Relaxed structures from a DFT study of H on P's site in GaP (F-43m)

They can include metastable forms and reference structures, such as a clean host or a free molecule. Learned potentials proposed many of the starting structures, and made any amorphous part.

A periodic cell (Ga27HP26, charge -1, atomic moments summing to 0.5 μB), relaxed in r2SCAN:
54
Lattice="-8.178 0 8.178 0 8.178 8.178 -8.178 8.178 0" pbc="T T T"
Ga -5.45 2.729 2.72
Ga -8.174 5.49 2.713
Ga -2.718 5.454 2.736
Ga -10.834 8.209 2.697
Ga -5.418 8.106 2.831
P -9.43 9.607 3.982
P -4.082 4.078 4.098
P -6.789 6.751 4.157
Ga -8.167 8.205 5.41
Ga -5.438 5.412 5.508
Ga -13.613 8.19 5.452
Ga -10.901 10.902 5.463
P -6.88 4.107 6.817
P -4.075 6.812 6.833
P -9.585 6.895 6.779
P -6.807 9.55 6.808
P -9.535 12.268 6.824
P -12.393 9.598 6.898
Ga -10.888 2.751 8.143
Ga -8.225 5.528 8.129
Ga -13.624 5.475 8.17
Ga -10.966 8.22 8.176
Ga -5.445 8.192 8.18
Ga -16.131 8.431 8.209
Ga -8.175 10.906 8.182
Ga -10.889 13.638 8.208
Ga -5.922 2.615 8.388
P -9.544 4.135 9.504
P -6.82 6.828 9.532
P -9.563 9.553 9.54
P -4.064 9.561 9.529
P -12.361 12.218 9.502
P -6.808 12.278 9.537
P -9.451 15.074 9.496
P -12.258 6.808 9.566
H -14.599 8.967 10.18
Ga -7.971 2.8 10.667
Ga -5.42 5.477 10.896
Ga -8.182 8.195 10.897
Ga -10.961 10.92 10.886
P -9.57 12.292 12.22
P -12.239 15.049 12.232
P -9.531 6.818 12.274
P -12.243 9.519 12.297
P -6.821 9.555 12.268
P -14.961 12.294 12.255
Ga -13.615 10.911 13.616
Ga -8.222 10.939 13.599
Ga -16.347 13.639 13.639
Ga -10.911 13.664 13.599
Ga -10.88 8.186 13.656
P -9.528 9.553 14.981
P -12.264 12.292 14.975
P -14.977 15.011 14.982

A periodic cell (Ga64HP63, charge -1, atomic moments summing to 0.5 μB), relaxed in r2SCAN:
128
Lattice="-10.904 0 10.904 0 10.904 10.904 -10.904 10.904 0" pbc="T T T"
Ga -8.175 8.172 0.004
Ga -5.445 2.722 2.724
Ga -8.18 5.447 2.734
Ga -5.426 8.132 2.744
Ga -10.907 8.17 2.737
Ga -8.208 10.782 2.696
Ga -13.57 10.936 2.722
P -12.081 12.334 3.91
P -4.071 4.075 4.087
P -6.803 6.78 4.113
P -9.525 9.47 4.133
Ga -13.631 8.189 5.45
Ga -10.89 10.925 5.39
Ga -5.488 10.912 5.425
Ga -13.545 13.609 5.378
Ga -8.191 2.72 5.472
Ga -5.442 5.415 5.479
Ga -8.175 8.132 5.488
Ga -2.726 8.18 5.46
Ga -16.349 10.919 5.467
P -6.828 4.073 6.848
P -9.552 6.793 6.844
P -4.088 6.806 6.824
P -6.817 9.533 6.819
P -12.268 9.579 6.785
P -14.994 12.3 6.821
P -9.541 12.269 6.8
P -12.259 14.989 6.806
Ga -10.932 2.737 8.204
Ga -8.197 5.431 8.215
Ga -13.641 5.466 8.175
Ga -16.368 8.191 8.185
Ga -10.914 8.21 8.155
Ga -5.452 8.177 8.186
Ga -19.096 10.935 8.249
Ga -13.643 10.913 8.171
Ga -8.182 10.908 8.17
Ga -10.901 13.627 8.173
Ga -13.637 16.339 8.182
Ga -10.903 19.087 8.196
Ga -16.439 13.605 8.275
P -6.822 6.815 9.546
P -12.307 6.881 9.516
P -9.543 9.549 9.54
P -4.084 9.539 9.546
P -15.031 9.583 9.546
P -12.274 12.271 9.541
P -6.814 12.266 9.538
P -9.541 14.99 9.541
P -12.273 17.709 9.545
P -9.59 4.111 9.571
P -15.012 14.987 9.56
P -17.907 12.334 9.736
Ga -13.618 2.734 10.89
Ga -5.476 5.448 10.923
Ga -10.957 5.519 10.868
Ga -13.667 8.217 10.904
Ga -8.185 8.181 10.909
Ga -16.425 10.926 10.925
Ga -10.91 10.908 10.905
Ga -5.444 10.911 10.906
Ga -13.643 13.625 10.916
Ga -8.177 13.629 10.904
Ga -10.905 16.354 10.908
Ga -5.451 16.353 10.902
Ga -13.619 19.087 10.915
Ga -21.722 10.976 11.002
Ga -8.585 2.778 11.274
P -12.256 4.113 12.234
P -14.976 6.796 12.266
P -9.549 6.825 12.271
P -17.676 9.466 12.289
P -6.814 9.55 12.267
P -12.277 9.551 12.273
P -15.018 12.271 12.278
P -9.543 12.268 12.271
P -4.074 12.273 12.265
P -17.764 15.015 12.29
P -12.273 14.99 12.273
P -6.815 14.99 12.271
P -15.001 17.724 12.276
P -9.541 17.71 12.274
P -12.245 20.446 12.27
H -20.197 11.273 12.52
Ga -10.558 2.777 13.241
Ga -13.61 5.438 13.625
Ga -10.907 8.184 13.632
Ga -5.429 8.215 13.64
Ga -13.645 10.911 13.635
Ga -8.178 10.907 13.637
Ga -16.403 13.632 13.629
Ga -10.911 13.628 13.637
Ga -13.644 16.351 13.637
Ga -19.055 16.414 13.675
P -17.782 12.233 14.943
P -12.27 6.817 14.996
P -14.997 9.536 15.001
P -9.55 9.553 15.002
P -12.277 12.268 15.004
P -6.818 12.274 15.001
P -20.44 15.017 14.962
P -15.019 14.987 14.992
P -9.546 14.986 15.002
P -12.278 17.708 14.999
P -17.699 17.781 15.024
P -14.966 20.488 14.996
Ga -10.896 5.451 16.345
Ga -19.097 13.634 16.32
Ga -8.178 8.217 16.389
Ga -10.91 10.912 16.374
Ga -13.65 13.632 16.36
Ga -16.362 16.366 16.36
Ga -10.913 16.351 16.365
P -12.272 9.541 17.733
P -15.014 12.252 17.705
P -9.556 12.274 17.749
P -17.727 14.983 17.702
P -12.286 14.994 17.721
P -20.445 17.726 17.721
P -15.002 17.736 17.72
P -17.726 20.488 17.754
Ga -13.632 10.919 19.089
Ga -16.358 13.631 19.072
Ga -19.082 16.352 19.072
P -14.997 14.994 20.436
P -17.722 17.71 20.441
P -12.26 12.248 20.464
P -20.456 20.445 20.476

A periodic cell (Ga27HP26, charge -1, atomic moments summing to 0.5 μB), relaxed in r2SCAN:
54
Lattice="-8.178 0 8.178 0 8.178 8.178 -8.178 8.178 0" pbc="T T T"
Ga -5.46 8.165 2.844
P -9.451 9.553 3.984
P -4.075 4.063 4.06
P -6.795 6.738 4.13
Ga -8.173 8.164 5.412
Ga -10.889 10.881 5.421
Ga -5.423 5.399 5.468
P -6.867 4.079 6.772
P -9.581 6.838 6.772
P -4.066 6.787 6.812
P -12.358 9.548 6.808
P -6.803 9.525 6.787
P -9.535 12.246 6.795
Ga -8.216 5.466 8.12
Ga -10.96 8.197 8.14
Ga -5.886 2.512 8.24
Ga -5.44 8.166 8.157
Ga -16.046 8.449 8.173
Ga -8.172 10.886 8.156
Ga -10.893 13.604 8.189
P -9.43 15.072 9.442
P -9.533 4.099 9.516
P -6.816 6.793 9.503
P -12.31 6.853 9.542
P -9.562 9.529 9.509
P -4.057 9.537 9.498
P -12.387 12.144 9.452
P -6.806 12.267 9.505
H -14.643 9.276 10.505
Ga -16.152 10.889 10.713
Ga -10.83 16.351 10.832
Ga -10.919 5.467 10.873
Ga -8.18 8.167 10.864
Ga -10.961 10.893 10.859
Ga -5.442 10.891 10.858
Ga -13.607 13.594 10.853
Ga -8.177 13.664 10.851
P -9.528 6.796 12.246
P -6.816 9.534 12.221
P -14.958 12.253 12.243
P -9.567 12.277 12.176
P -12.233 14.994 12.171
P -12.203 9.502 12.315
Ga -5.425 8.147 13.557
Ga -13.598 10.892 13.61
Ga -8.218 10.923 13.553
Ga -16.342 13.611 13.606
Ga -10.912 13.631 13.57
Ga -10.844 8.161 13.659
P -14.974 14.994 14.925
P -9.491 9.541 14.968
P -12.252 12.276 14.973
Ga -10.864 10.909 16.307
Ga -13.631 13.656 16.316

A periodic cell (Ga27HP26, charge -1, atomic moments summing to 0.5 μB), relaxed in r2SCAN:
54
Lattice="-8.178 0 8.178 0 8.178 8.178 -8.178 8.178 0" pbc="T T T"
Ga -5.433 2.714 2.742
Ga -8.163 5.454 2.745
Ga -10.83 8.196 2.748
P -9.373 9.589 3.983
P -4.067 4.072 4.101
P -6.791 6.83 4.078
Ga -5.468 5.436 5.445
Ga -8.16 8.181 5.434
Ga -2.748 8.169 5.43
Ga -10.88 10.862 5.441
Ga -8.162 13.607 5.444
Ga -8.162 2.704 5.504
Ga -10.872 5.462 5.495
Ga -13.625 8.201 5.535
P -4.092 6.786 6.809
P -9.53 6.86 6.843
P -6.786 9.539 6.819
P -9.536 12.237 6.812
P -6.8 4.069 6.87
P -12.356 9.598 6.961
Ga -10.846 2.718 8.208
Ga -13.608 5.471 8.211
Ga -8.181 5.457 8.181
Ga -0.074 8.105 8.156
Ga -10.935 8.188 8.211
Ga -5.434 8.171 8.19
Ga -8.161 10.894 8.19
Ga -10.929 13.583 8.179
Ga -13.834 10.926 8.503
H -15.613 9.003 9.109
P -9.576 14.923 9.536
P -9.444 4.039 9.57
P -12.285 6.844 9.594
P -6.786 6.803 9.567
P -9.529 9.54 9.567
P -4.057 9.529 9.559
P -12.258 12.279 9.613
P -6.798 12.257 9.558
Ga -15.915 10.84 10.64
Ga -13.762 8.352 10.822
Ga -10.883 5.426 10.883
Ga -8.162 8.169 10.922
Ga -10.887 10.9 10.956
Ga -13.568 13.686 10.988
P -9.539 6.791 12.27
P -12.276 9.523 12.27
P -6.799 9.531 12.296
P -14.936 12.276 12.281
P -9.512 12.261 12.309
P -12.21 15.063 12.338
Ga -13.579 10.921 13.651
P -9.565 9.493 14.979
P -12.229 12.268 15.043
P -15.005 14.96 15.005

A periodic cell (Ga64HP63, charge +1, atomic moments summing to 0.5 μB), relaxed in r2SCAN:
128
Lattice="-10.904 0 10.904 0 10.904 10.904 -10.904 10.904 0" pbc="T T T"
Ga -5.463 5.46 0.003
Ga -8.18 8.193 0.015
Ga -8.18 5.46 2.73
Ga -2.754 5.478 2.739
Ga -10.896 8.188 2.732
Ga -5.466 8.193 2.735
Ga -0.191 2.893 2.886
P -4.097 4.09 4.091
P -6.815 6.817 4.096
P -9.53 9.545 4.094
P -12.275 12.227 4.101
Ga -10.907 5.46 5.447
Ga -2.738 2.741 5.463
Ga -5.456 5.457 5.459
Ga -0.009 5.462 5.467
Ga -13.632 8.179 5.452
Ga -8.174 8.182 5.457
Ga -2.727 8.177 5.458
Ga -10.88 10.884 5.475
Ga -5.443 10.898 5.468
Ga -8.155 13.606 5.475
P -6.822 4.087 6.819
P -9.547 6.821 6.814
P -4.092 6.816 6.821
P -12.274 9.541 6.823
P -6.812 9.536 6.826
P -14.996 12.263 6.817
P -9.542 12.269 6.828
P -12.27 14.995 6.822
Ga -5.449 2.736 8.174
Ga -8.177 5.468 8.165
Ga -2.731 5.46 8.184
Ga -16.363 8.181 8.183
Ga -10.904 8.182 8.183
Ga -5.453 8.175 8.188
Ga -0.008 8.189 8.188
Ga -13.631 10.908 8.189
Ga -8.175 10.902 8.182
Ga -2.738 10.9 8.172
Ga -10.905 13.635 8.187
Ga -5.455 13.628 8.177
Ga -8.183 16.361 8.187
P -9.587 4.098 9.523
P -12.275 6.82 9.541
P -15 9.545 9.547
P -9.543 9.545 9.544
P -4.091 9.543 9.546
P -17.718 12.228 9.537
P -12.268 12.27 9.548
P -6.818 12.27 9.543
P -14.998 14.991 9.547
P -9.543 14.997 9.549
P -12.27 17.725 9.547
P -6.824 6.811 9.55
Ga -8.037 2.882 10.721
Ga -10.926 0.052 10.88
Ga -10.909 5.482 10.911
Ga -5.45 5.458 10.903
Ga -13.634 8.184 10.908
Ga -8.181 8.187 10.906
Ga -2.721 8.191 10.906
Ga -16.351 10.889 10.937
Ga -10.905 10.905 10.91
Ga -5.459 10.905 10.903
Ga -13.629 13.633 10.91
Ga -8.18 13.631 10.908
Ga -2.76 13.622 10.883
Ga -10.905 16.363 10.909
P -12.297 4.101 12.233
P -15.008 6.829 12.267
P -9.547 6.825 12.269
P -12.274 9.544 12.271
P -6.818 9.542 12.269
P -17.743 9.564 12.293
P -14.99 12.268 12.272
P -9.544 12.269 12.271
P -4.1 12.271 12.266
P -17.727 14.975 12.297
P -12.266 14.995 12.27
P -6.821 14.999 12.27
P -14.996 17.724 12.272
P -9.542 17.726 12.271
P -12.243 20.47 12.269
H -20.005 11.933 12.775
Ga -8.19 5.47 13.623
Ga -10.91 8.189 13.633
Ga -5.459 8.181 13.631
Ga -13.633 10.904 13.638
Ga -8.183 10.905 13.63
Ga -2.745 10.894 13.611
Ga -10.906 13.632 13.635
Ga -5.461 13.635 13.629
Ga -13.629 16.359 13.628
Ga -19.094 10.95 13.655
Ga -16.344 13.606 13.655
P -12.265 6.815 14.993
P -14.992 9.538 15
P -9.544 9.543 14.995
P -17.699 12.255 15.019
P -12.272 12.27 14.996
P -6.821 12.271 14.992
P -20.419 14.98 15
P -14.995 15 14.992
P -9.543 14.999 14.994
P -17.725 17.716 14.994
P -12.269 17.728 14.988
P -14.998 20.446 14.995
Ga -8.181 8.182 16.354
Ga -10.911 10.905 16.353
Ga -5.462 10.908 16.352
Ga -13.638 13.631 16.356
Ga -8.184 13.633 16.352
Ga -16.359 16.357 16.359
P -12.269 9.544 17.722
P -14.994 12.267 17.722
P -9.549 12.272 17.713
P -17.723 15.001 17.727
P -12.278 15.006 17.709
P -20.444 17.726 17.725
P -14.999 17.725 17.721
P -17.723 20.446 17.72
Ga -8.205 10.894 19.065
Ga -10.932 13.622 19.053
Ga -13.637 16.36 19.082
P -12.291 12.285 20.426
P -15.008 15.005 20.442
P -17.73 17.731 20.453
P -20.45 20.467 20.467

A periodic cell (Ga27HP26, charge +1, atomic moments summing to 0.5 μB), relaxed in r2SCAN:
54
Lattice="-8.178 0 8.178 0 8.178 8.178 -8.178 8.178 0" pbc="T T T"
Ga -8.164 5.492 2.698
Ga -2.758 5.48 2.732
Ga -0.213 2.956 2.957
P -4.106 4.092 4.078
P -6.814 6.835 4.089
P -9.566 9.519 4.118
Ga -10.898 5.468 5.43
Ga -2.764 2.765 5.476
Ga -5.446 5.452 5.459
Ga -0.036 5.485 5.461
Ga -8.157 8.185 5.472
Ga -2.73 8.169 5.456
Ga -5.438 10.9 5.47
P -6.857 4.076 6.811
P -9.537 6.815 6.802
P -4.099 6.819 6.821
P -12.279 9.49 6.799
P -6.809 9.554 6.821
P -9.544 12.272 6.824
Ga -8.129 0.1 8.043
Ga -5.508 2.656 8.119
Ga -2.757 10.902 8.15
Ga -8.18 5.468 8.173
Ga -2.723 5.473 8.174
Ga -10.886 8.175 8.174
Ga -5.458 8.184 8.178
Ga -8.182 10.906 8.181
H -15.15 9.454 8.637
P -9.568 4.095 9.509
P -12.282 6.84 9.524
P -6.821 6.818 9.533
P -9.551 9.548 9.538
P -4.104 9.559 9.528
P -12.315 12.217 9.532
P -6.822 12.283 9.523
P -9.471 15.076 9.506
Ga -5.448 5.468 10.876
Ga -8.185 8.187 10.888
Ga -2.725 8.201 10.854
Ga -10.899 10.919 10.901
Ga -5.471 10.919 10.886
Ga -13.559 8.198 10.968
P -6.824 9.548 12.242
P -9.538 12.309 12.229
P -12.242 14.995 12.222
P -9.553 6.826 12.252
P -12.234 9.568 12.294
P -14.961 12.299 12.296
Ga -5.45 8.166 13.56
Ga -8.2 10.927 13.578
P -9.566 9.583 14.944
P -12.267 12.296 14.979
P -14.968 14.996 14.956
Ga -13.636 13.64 16.348

A periodic cell (Ga27HP26, charge +1, atomic moments summing to 0.5 μB), relaxed in r2SCAN:
54
Lattice="-8.178 0 8.178 0 8.178 8.178 -8.178 8.178 0" pbc="T T T"
Ga -2.688 5.394 2.731
Ga -8.102 10.823 2.776
Ga -5.271 7.973 2.955
P -4.102 4.073 4.086
P -6.879 6.795 4.098
P -9.559 9.519 4.1
Ga -2.73 2.729 5.448
Ga -5.452 5.446 5.447
Ga -0.022 5.446 5.458
Ga -8.21 8.187 5.488
Ga -2.726 8.161 5.456
Ga -5.482 10.92 5.479
P -6.887 4.091 6.772
P -9.563 6.793 6.827
P -4.107 6.807 6.812
P -12.283 9.481 6.794
P -6.824 9.531 6.825
P -9.557 12.255 6.823
Ga -5.356 2.854 7.975
Ga -8.148 0.055 8.123
Ga -8.204 5.444 8.201
Ga -2.727 5.462 8.17
Ga -10.901 8.174 8.191
Ga -5.46 8.175 8.182
Ga -8.187 10.899 8.176
Ga -2.727 10.895 8.179
Ga -5.483 13.608 8.157
P -12.272 6.78 9.525
P -6.823 6.8 9.533
P -9.542 9.527 9.537
P -4.092 9.532 9.536
P -12.309 12.241 9.546
P -6.823 12.255 9.535
P -9.527 15.028 9.512
P -9.484 4.002 9.562
H -15.219 9.819 10.237
Ga -5.483 5.445 10.911
Ga -8.183 8.162 10.896
Ga -2.731 8.171 10.892
Ga -10.909 10.887 10.875
Ga -5.459 10.892 10.891
Ga -8.21 13.619 10.852
P -6.823 9.528 12.247
P -9.569 12.271 12.233
P -12.266 14.971 12.242
P -9.55 6.803 12.261
P -12.275 9.568 12.284
P -15.004 12.27 12.287
Ga -5.474 8.138 13.584
Ga -8.22 10.881 13.572
Ga -10.92 13.623 13.622
P -9.563 9.547 14.965
P -12.263 12.26 15
P -14.997 14.979 14.973

A periodic cell (Ga27HP26, charge +2), relaxed in HSE06:
54
Lattice="-8.178 0 8.178 0 8.178 8.178 -8.178 8.178 0" pbc="T T T"
Ga -2.72 2.719 0.012
Ga -2.671 5.39 2.734
Ga -10.89 8.175 2.723
Ga -5.155 7.886 2.979
P -9.472 9.516 4.034
P -4.066 4.047 4.077
P -6.824 6.765 4.09
Ga -5.407 5.412 5.446
Ga -2.699 8.135 5.441
Ga -10.843 10.88 5.407
Ga -8.168 13.569 5.414
Ga -8.159 8.177 5.452
Ga -5.452 10.895 5.459
P -6.838 4.072 6.789
P -9.514 6.796 6.793
P -4.064 6.786 6.806
P -12.23 9.479 6.795
P -6.779 9.506 6.803
P -9.512 12.226 6.808
Ga -0.234 7.895 7.902
Ga -5.222 2.924 7.962
Ga -10.879 13.592 8.149
Ga -8.171 5.453 8.182
Ga -10.842 8.158 8.176
Ga -5.427 8.151 8.169
Ga -8.145 10.86 8.154
Ga -5.435 13.557 8.177
P -9.498 4.052 9.527
P -12.216 6.755 9.497
P -6.783 6.786 9.523
P -9.491 9.504 9.528
P -4.06 9.506 9.521
P -6.782 12.204 9.525
P -12.225 12.248 9.579
P -9.523 14.943 9.569
H -15.278 10 9.828
Ga -16.265 10.862 10.825
Ga -8.143 8.135 10.884
Ga -10.831 10.859 10.879
Ga -5.412 10.86 10.885
Ga -13.619 13.632 10.91
Ga -8.128 13.553 10.872
P -6.786 9.505 12.233
P -14.964 12.23 12.237
P -9.511 6.788 12.256
P -12.225 9.558 12.273
P -9.516 12.245 12.258
P -12.232 14.973 12.258
Ga -5.436 8.159 13.584
Ga -8.138 10.861 13.572
Ga -10.879 13.614 13.62
P -9.533 9.561 14.965
P -12.235 12.243 14.973
P -14.933 14.936 14.963

A periodic cell (Ga27HP26, charge +1, net moment 1 μB), relaxed in HSE06:
54
Lattice="-8.178 0 8.178 0 8.178 8.178 -8.178 8.178 0" pbc="T T T"
Ga -5.454 2.738 2.722
Ga -8.164 5.459 2.738
Ga -2.741 5.48 2.745
Ga -0.187 2.919 2.888
P -4.087 4.086 4.092
P -6.805 6.826 4.087
P -9.539 9.509 4.1
Ga -5.434 5.481 5.436
Ga -2.735 8.169 5.443
Ga -2.718 2.752 5.462
Ga -10.902 5.457 5.45
Ga -8.145 8.171 5.473
Ga -5.431 10.883 5.463
P -6.853 4.116 6.785
P -9.546 6.825 6.81
P -4.087 6.82 6.831
P -12.257 9.509 6.815
P -6.809 9.551 6.826
P -9.526 12.272 6.831
Ga -5.305 2.906 7.997
Ga -13.617 5.456 8.193
Ga -8.173 5.49 8.18
Ga -2.701 5.48 8.179
Ga -10.883 8.172 8.21
Ga -5.449 8.19 8.181
Ga -8.164 10.913 8.192
Ga -2.749 10.9 8.159
P -9.567 4.115 9.502
P -6.814 6.831 9.541
P -9.53 9.551 9.546
P -4.092 9.554 9.54
P -6.81 12.28 9.547
P -12.267 6.825 9.55
P -12.26 12.27 9.572
P -9.508 15.024 9.559
H -14.605 9.097 9.926
Ga -5.458 5.484 10.897
Ga -13.643 8.206 10.891
Ga -8.175 8.19 10.906
Ga -2.745 8.185 10.886
Ga -10.895 10.883 10.923
P -9.524 6.82 12.268
P -12.267 9.529 12.267
P -6.815 9.555 12.261
P -14.959 12.274 12.28
P -9.547 12.28 12.26
P -12.263 15 12.269
Ga -5.468 8.185 13.608
Ga -8.196 10.901 13.606
Ga -8.178 5.481 13.657
P -9.564 9.557 14.97
P -12.27 12.282 14.986
P -14.97 15.019 15.021
Ga -8.209 8.21 16.315

A periodic cell (Ga27HP26), relaxed in HSE06:
54
Lattice="-8.178 0 8.178 0 8.178 8.178 -8.178 8.178 0" pbc="T T T"
Ga -8.178 5.515 2.701
Ga -2.733 5.471 2.736
Ga -0.128 2.826 2.767
Ga -5.383 8.194 2.837
P -4.082 4.083 4.09
P -6.784 6.8 4.114
P -9.539 9.506 4.076
Ga -2.734 2.738 5.472
Ga -5.433 5.447 5.469
Ga -8.148 8.167 5.457
Ga -2.676 8.156 5.499
Ga -5.432 10.882 5.457
P -6.856 4.097 6.779
P -9.567 6.833 6.794
P -4.071 6.8 6.841
P -12.313 9.518 6.819
P -6.814 9.546 6.825
P -9.533 12.271 6.825
Ga -5.666 2.607 8.136
Ga -8.188 5.478 8.143
Ga -7.966 0.383 8.241
Ga -13.64 5.502 8.175
Ga -10.919 8.182 8.189
Ga -5.449 8.176 8.177
Ga -8.171 10.916 8.191
Ga -10.878 13.641 8.213
P -9.572 4.112 9.491
P -6.826 6.813 9.527
P -9.546 9.547 9.536
P -4.095 9.557 9.527
P -12.36 12.168 9.486
P -6.814 12.3 9.537
P -9.433 15.117 9.476
P -12.273 6.833 9.569
H -14.426 9.211 10.224
Ga -2.72 8.164 10.848
Ga -5.458 5.423 10.856
Ga -8.179 8.185 10.895
Ga -10.936 10.9 10.891
Ga -5.461 10.92 10.891
P -9.564 12.304 12.205
P -12.274 14.983 12.209
P -9.518 6.805 12.272
P -12.187 9.526 12.344
P -6.823 9.556 12.252
P -14.976 12.239 12.252
Ga -5.458 8.159 13.586
Ga -8.225 10.936 13.574
Ga -10.917 13.642 13.597
Ga -16.337 13.656 13.663
P -9.536 9.573 14.974
P -12.29 12.306 14.978
P -15.002 15.078 15.028
Ga -10.933 10.911 16.307

A periodic cell (Ga27HP26, charge -1, net moment 1 μB), relaxed in HSE06:
54
Lattice="-8.178 0 8.178 0 8.178 8.178 -8.178 8.178 0" pbc="T T T"
Ga -8.057 8.164 0.111
Ga -5.566 8.158 2.613
Ga -5.445 2.734 2.729
Ga -10.845 8.227 2.725
P -9.395 9.639 3.946
P -4.08 4.093 4.095
P -6.819 6.791 4.098
Ga -8.177 8.223 5.394
Ga -8.183 2.738 5.499
Ga -10.9 5.478 5.451
Ga -5.446 5.46 5.467
Ga -13.625 8.226 5.507
Ga -10.903 10.891 5.452
P -6.834 4.136 6.843
P -4.08 6.841 6.808
P -9.571 6.908 6.783
P -6.809 9.565 6.793
P -9.545 12.271 6.808
P -12.408 9.639 6.958
Ga -8.213 5.541 8.14
Ga -10.851 2.736 8.169
Ga -2.739 5.46 8.172
Ga -10.959 8.225 8.175
Ga -5.444 8.212 8.171
Ga -8.179 10.912 8.173
Ga -5.791 2.777 8.506
P -9.506 4.133 9.52
P -12.255 6.794 9.534
P -6.812 6.858 9.54
P -9.559 9.565 9.543
P -4.066 9.566 9.536
P -6.811 12.269 9.54
P -9.545 14.975 9.549
H -14.979 8.426 9.552
P -12.299 12.31 9.561
Ga -7.847 2.779 10.575
Ga -10.887 5.459 10.907
Ga -5.411 5.543 10.94
Ga -8.181 8.213 10.908
Ga -10.951 10.915 10.909
Ga -8.194 13.614 10.923
P -12.327 9.499 12.204
P -14.967 12.314 12.235
P -9.544 6.841 12.271
P -6.816 9.565 12.287
P -9.559 12.249 12.285
P -12.229 15.087 12.299
Ga -8.18 5.46 13.613
Ga -10.903 8.235 13.626
Ga -13.621 10.916 13.581
P -12.243 12.249 14.973
P -14.979 14.972 14.984
P -9.477 9.496 15.052
Ga -13.606 13.614 16.337

A periodic cell (Ga27HP26, charge -2), relaxed in HSE06:
54
Lattice="-8.178 0 8.178 0 8.178 8.178 -8.178 8.178 0" pbc="T T T"
Ga -5.439 2.744 2.724
Ga -8.189 5.469 2.747
Ga -10.837 8.207 2.726
P -9.385 9.606 3.945
P -4.07 4.114 4.072
P -6.827 6.837 4.091
Ga -2.723 2.695 5.408
Ga -5.45 5.499 5.414
Ga -8.205 8.197 5.429
Ga -8.166 2.76 5.481
Ga -10.894 5.482 5.487
Ga -13.632 8.204 5.492
P -6.828 4.185 6.797
P -4.07 6.83 6.806
P -6.806 9.559 6.806
P -9.555 12.248 6.788
P -9.581 6.894 6.851
P -12.409 9.631 6.929
Ga -10.793 2.772 8.238
Ga -2.766 5.413 8.172
Ga -13.603 5.502 8.205
Ga -8.224 5.492 8.188
Ga -11.005 8.22 8.215
Ga -5.432 8.206 8.175
Ga -8.18 10.912 8.176
Ga -8.113 16.286 8.177
Ga -5.84 2.778 8.416
H -15.198 8.506 9.302
P -6.799 6.846 9.548
P -4.053 9.565 9.543
P -12.321 12.254 9.548
P -6.817 12.281 9.543
P -9.572 14.949 9.514
P -9.403 4.058 9.636
P -12.375 6.929 9.626
P -9.564 9.566 9.551
Ga -15.697 10.702 10.554
Ga -10.907 5.486 10.835
Ga -8.185 8.198 10.908
Ga -13.952 8.503 10.859
Ga -10.95 10.91 10.943
Ga -13.581 13.686 10.94
P -14.919 12.251 12.235
P -9.549 6.82 12.264
P -12.254 9.513 12.312
P -6.813 9.563 12.274
P -9.556 12.274 12.285
P -12.225 15.063 12.297
Ga -8.176 5.394 13.551
Ga -10.852 8.231 13.663
Ga -13.558 10.937 13.653
P -15 14.916 14.921
P -9.458 9.535 15.054
P -12.215 12.283 15.059

A periodic cell (Ga27HP26, charge -3, net moment 1 μB), relaxed in HSE06:
54
Lattice="-8.178 0 8.178 0 8.178 8.178 -8.178 8.178 0" pbc="T T T"
Ga -8.216 5.461 2.772
P -9.518 9.476 4.039
P -4.094 4.103 4.069
P -6.822 6.785 4.12
Ga -2.657 2.73 5.359
Ga -5.5 5.42 5.467
Ga -8.226 8.091 5.459
P -12.19 9.542 6.721
P -4.092 6.805 6.791
P -6.848 9.519 6.788
P -9.519 12.296 6.774
P -6.803 4.006 6.864
P -9.568 6.746 6.868
Ga -10.882 2.718 8.165
Ga -8.212 5.345 8.227
Ga -13.646 5.518 8.166
Ga -2.661 5.522 8.18
Ga -10.96 8.138 8.194
Ga -5.47 8.162 8.157
Ga -13.512 10.871 8.162
Ga -8.19 10.909 8.161
Ga -16.158 8.563 8.566
H -13.887 9.808 9.271
P -6.828 6.782 9.532
P -9.557 9.531 9.529
P -4.107 9.518 9.544
P -12.203 12.312 9.511
P -6.839 12.285 9.539
P -9.511 3.977 9.619
P -12.385 6.906 9.596
P -9.5 15.046 9.551
Ga -16.124 10.401 10.603
Ga -14.074 8.493 10.712
Ga -10.936 5.476 10.815
Ga -8.203 8.152 10.902
Ga -10.956 10.87 10.925
Ga -5.471 10.906 10.896
Ga -13.664 13.551 10.902
Ga -10.937 16.294 10.924
P -12.351 9.476 12.205
P -15.072 12.147 12.156
P -9.571 6.795 12.261
P -6.829 9.524 12.266
P -9.558 12.216 12.288
P -12.319 14.934 12.278
Ga -10.93 8.236 13.594
Ga -13.647 10.896 13.563
Ga -16.276 13.655 13.596
Ga -8.22 10.842 13.688
Ga -10.938 13.579 13.653
Ga -13.654 16.325 13.658
P -9.542 9.454 15.043
P -12.321 12.233 15.011
P -15.062 15.095 15.074

A periodic cell (Ga27HP26, charge -4), relaxed in HSE06:
54
Lattice="-8.178 0 8.178 0 8.178 8.178 -8.178 8.178 0" pbc="T T T"
Ga -5.456 2.74 2.733
P -9.477 9.54 4.012
P -4.084 4.126 4.078
P -6.842 6.818 4.083
Ga -2.637 2.733 5.356
Ga -5.506 5.47 5.442
Ga -8.225 8.133 5.439
Ga -13.634 8.141 5.496
P -12.173 9.567 6.718
P -6.809 4.047 6.837
P -9.553 6.765 6.848
P -4.09 6.815 6.802
P -6.836 9.533 6.801
P -9.535 12.306 6.803
Ga -13.592 10.838 8.141
Ga -10.825 2.715 8.189
Ga -8.214 5.366 8.228
Ga -13.614 5.515 8.165
Ga -10.953 8.139 8.183
Ga -5.459 8.174 8.175
Ga -8.191 10.916 8.174
Ga -10.909 13.649 8.216
Ga -16.051 8.496 8.669
H -14.155 9.521 8.834
P -6.822 6.79 9.548
P -9.558 9.529 9.54
P -12.288 12.235 9.537
P -6.826 12.288 9.545
P -9.493 4.015 9.645
P -12.352 6.902 9.593
P -4.087 9.531 9.557
P -9.551 14.993 9.559
Ga -14.151 8.51 10.583
Ga -16.002 10.502 10.564
Ga -10.919 5.499 10.814
Ga -8.199 8.16 10.923
Ga -10.986 10.835 10.948
Ga -13.677 13.554 10.943
Ga -10.902 16.31 10.943
Ga -8.235 13.626 10.952
P -12.396 9.427 12.187
P -15.089 12.212 12.23
P -9.573 6.82 12.29
P -6.814 9.529 12.283
P -9.566 12.186 12.295
P -12.293 14.945 12.284
Ga -10.916 8.293 13.625
Ga -13.638 10.9 13.552
Ga -16.277 13.685 13.642
Ga -8.223 10.83 13.713
Ga -10.931 13.568 13.662
P -12.295 12.205 15.027
P -9.472 9.418 15.114
P -15.04 15.08 15.074
